Computed properties of Pt6CoAl2 (Fmmm)

Pt6CoAl2 was modelled from Pd6NiAl2 (Fmmm) by replacing Ni by Co, then replacing Pd by Pt.

The geometry is from r2SCAN (VASP, 450 eV cutoff) under symmetry constraints. Values from PBEsol (VASP) and the machine-learned potential PET-OMat-S follow a separate relaxation.

Computing times, on virtual CPUs of a shared Intel Xeon server
Method | k-points | One run
r2SCAN (VASP) | 8×8×8 | not given
r2SCAN (GPAW) | 8×8×8 | 14 min on 8 CPUs
PBEsol (VASP) | 8×8×8 | not given
PET-OMat-S | n/a | under 1 s on 1 CPU
One run is the wall time to compute the 9-atom cell from scratch, at fixed geometry with those k-points, plus any analysis of its bands, orbitals and charges, which differs between methods.

r2SCAN tends to overstate a metal's moments. The spins were started parallel, and another order may lie lower.

The crystal is orthorhombic (Fmmm). Its primitive cell in JSON:
{"lattice_angstrom": [[1.4083, -3.6752, 0.0], [-5.9109, -0.1577, 0.0], [-0.7042, 1.8376, -5.9083]], "species": ["Al", "Al", "Co", "Pt", "Pt", "Pt", "Pt", "Pt", "Pt"], "fractional": [[0.6588, 0.0, 0.3175], [0.3412, 0.0, 0.6825], [0.0, 0.0, 0.0], [0.6581, 0.3162, 0.0], [0.3419, 0.6838, 0.0], [0.6797, 0.6954, 0.6639], [0.3203, 0.3046, 0.3361], [0.9843, 0.3046, 0.6639], [0.0157, 0.6954, 0.3361]]}

Method | Formation energy (eV/atom) | Spin moment per atom (μB) | Volume per atom (Å³) | Bulk modulus (GPa)
r2SCAN | −0.651 | 0.26 | 14.41 | n/a
PBEsol | −0.573 | 0.20 | 14.08 | n/a
PET-OMat-S | −0.579 | n/a | 14.61 | 199

It has no band gap in r2SCAN, and the states at the Fermi level are mainly Pt d. PBEsol+DMFT in the program w2dynamics has no result, as its Monte Carlo chains stayed in different states.

At 0 K, PET-OMat-S finds no imaginary vibration in a supercell of 72 atoms.